Relaxed structures: Ge2STe

Hydrostatic pressure was applied to Ge2STe. The atoms and the lattice relaxed at each pressure.

Ge2STe (Cm), relaxed in r2SCAN (VASP):
{"group": "Cm", "cell": {"a": 7.705, "b": 4.002, "c": 13.312, "beta": 105.04}, "sites": [["Ge", "2a", 0.0137, 0, 0.9978], ["Ge", "2a", 0.0178, 0.5, 0.4993], ["Ge", "2a", 0.252, 0, 0.7245], ["Ge", "2a", 0.2813, 0.5, 0.2726], ["S", "2a", 0.0782, 0, 0.3953], ["S", "2a", 0.3144, 0.5, 0.6215], ["Te", "2a", 0.0875, 0.5, 0.8681], ["Te", "2a", 0.3502, 0, 0.1419]]}

Ge2STe (Cm), relaxed in PBEsol (VASP):
{"group": "Cm", "cell": {"a": 7.152, "b": 3.983, "c": 13.103, "beta": 101.65}, "sites": [["Ge", "2a", 0.002, 0, 0.0003], ["Ge", "2a", 0.012, 0.5, 0.5008], ["Ge", "2a", 0.245, 0, 0.7241], ["Ge", "2a", 0.2683, 0.5, 0.2772], ["S", "2a", 0.0898, 0, 0.3927], ["S", "2a", 0.3303, 0.5, 0.618], ["Te", "2a", 0.0943, 0.5, 0.866], ["Te", "2a", 0.3534, 0, 0.1418]]}

Ge2STe (Cm), at 2 GPa, relaxed in r2SCAN (VASP):
{"group": "Cm", "cell": {"a": 7.357, "b": 3.976, "c": 13.091, "beta": 103.16}, "sites": [["Ge", "2a", 0.0081, 0, 0.9991], ["Ge", "2a", 0.0149, 0.5, 0.5001], ["Ge", "2a", 0.2487, 0, 0.7246], ["Ge", "2a", 0.2754, 0.5, 0.2746], ["S", "2a", 0.0831, 0, 0.3941], ["S", "2a", 0.3214, 0.5, 0.6198], ["Te", "2a", 0.0912, 0.5, 0.867], ["Te", "2a", 0.3523, 0, 0.1417]]}

Ge2STe (Cm), at 2 GPa, relaxed in PBEsol (VASP):
{"group": "Cm", "cell": {"a": 6.999, "b": 3.948, "c": 12.957, "beta": 101.11}, "sites": [["Ge", "2a", 0.0083, 0.5, 0.5013], ["Ge", "2a", 0.2421, 0, 0.7237], ["Ge", "2a", 0.2646, 0.5, 0.2786], ["Ge", "2a", 0.4994, 0.5, 0.0009], ["S", "2a", 0.0939, 0, 0.3925], ["S", "2a", 0.3348, 0.5, 0.6168], ["Te", "2a", 0.0963, 0.5, 0.8651], ["Te", "2a", 0.3556, 0, 0.1421]]}

Ge2STe (Cm), at 4 GPa, relaxed in r2SCAN (VASP):
{"group": "Cm", "cell": {"a": 7.16, "b": 3.946, "c": 12.944, "beta": 102.27}, "sites": [["Ge", "2a", 0.005, 0, 0.9999], ["Ge", "2a", 0.0124, 0.5, 0.5006], ["Ge", "2a", 0.2463, 0, 0.7247], ["Ge", "2a", 0.2714, 0.5, 0.2759], ["S", "2a", 0.0866, 0, 0.3934], ["S", "2a", 0.326, 0.5, 0.6186], ["Te", "2a", 0.0935, 0.5, 0.8662], ["Te", "2a", 0.3538, 0, 0.1417]]}

Ge2STe (Cm), at 4 GPa, relaxed in PBEsol (VASP):
{"group": "Cm", "cell": {"a": 6.883, "b": 3.916, "c": 12.832, "beta": 100.74}, "sites": [["Ge", "2a", 0.0048, 0.5, 0.5018], ["Ge", "2a", 0.2395, 0, 0.7235], ["Ge", "2a", 0.2616, 0.5, 0.2799], ["Ge", "2a", 0.4975, 0.5, 0.0016], ["S", "2a", 0.0976, 0, 0.3922], ["S", "2a", 0.3384, 0.5, 0.6156], ["Te", "2a", 0.098, 0.5, 0.8641], ["Te", "2a", 0.3576, 0, 0.1422]]}

Ge2STe (Cm), at 6 GPa, relaxed in r2SCAN (VASP):
{"group": "Cm", "cell": {"a": 7.022, "b": 3.918, "c": 12.82, "beta": 101.72}, "sites": [["Ge", "2a", 0.0027, 0, 0.0004], ["Ge", "2a", 0.01, 0.5, 0.501], ["Ge", "2a", 0.2443, 0, 0.7244], ["Ge", "2a", 0.2682, 0.5, 0.2771], ["S", "2a", 0.0897, 0, 0.3931], ["S", "2a", 0.3297, 0.5, 0.6175], ["Te", "2a", 0.0952, 0.5, 0.8655], ["Te", "2a", 0.3552, 0, 0.1419]]}

Ge2STe (Cm), at 6 GPa, relaxed in PBEsol (VASP):
{"group": "Cm", "cell": {"a": 6.789, "b": 3.884, "c": 12.732, "beta": 100.54}, "sites": [["Ge", "2a", 0.0012, 0.5, 0.502], ["Ge", "2a", 0.2368, 0, 0.7231], ["Ge", "2a", 0.2586, 0.5, 0.2809], ["Ge", "2a", 0.4954, 0.5, 0.002], ["S", "2a", 0.1016, 0, 0.3923], ["S", "2a", 0.3422, 0.5, 0.6147], ["Te", "2a", 0.0997, 0.5, 0.8634], ["Te", "2a", 0.3597, 0, 0.1426]]}

Ge2STe (Cm), at 8 GPa, relaxed in r2SCAN (VASP):
{"group": "Cm", "cell": {"a": 6.912, "b": 3.891, "c": 12.718, "beta": 101.35}, "sites": [["Ge", "2a", 0.0008, 0, 0.0007], ["Ge", "2a", 0.0075, 0.5, 0.5011], ["Ge", "2a", 0.2422, 0, 0.7241], ["Ge", "2a", 0.2656, 0.5, 0.2779], ["S", "2a", 0.0927, 0, 0.3931], ["S", "2a", 0.3328, 0.5, 0.6168], ["Te", "2a", 0.0967, 0.5, 0.865], ["Te", "2a", 0.3566, 0, 0.1422]]}

Ge2STe (Cm), at 8 GPa, relaxed in PBEsol (VASP):
{"group": "Cm", "cell": {"a": 6.715, "b": 3.856, "c": 12.636, "beta": 100.4}, "sites": [["Ge", "2a", 0.2344, 0, 0.7227], ["Ge", "2a", 0.2559, 0.5, 0.2819], ["Ge", "2a", 0.4936, 0.5, 0.0022], ["Ge", "2a", 0.4979, 0, 0.5023], ["S", "2a", 0.1052, 0, 0.3924], ["S", "2a", 0.3453, 0.5, 0.6138], ["Te", "2a", 0.1011, 0.5, 0.8627], ["Te", "2a", 0.3616, 0, 0.143]]}
